Relaxed structures: MgGeN2

In MgGeN2, every Ge atom was replaced by Si or Sn. Each began in the structure of MgGeN2, and the atoms and the lattice relaxed within its symmetry.

MgSiN2 (R-3m), relaxed in PBEsol (VASP):
{"group": "R-3m", "cell": {"a": 2.831, "c": 14.573}, "sites": [["Mg", "3b", 0, 0, 0.5], ["N", "6c", 0, 0, 0.2632], ["Si", "3a", 0, 0, 0]]}

MgSnN2 (R-3m), held on the lattice of MgGeN2, relaxed in PBEsol (VASP):
{"group": "R-3m", "cell": {"a": 2.964, "c": 14.911}, "sites": [["Mg", "3b", 0, 0, 0.5], ["N", "6c", 0, 0, 0.2498], ["Sn", "3a", 0, 0, 0]]}
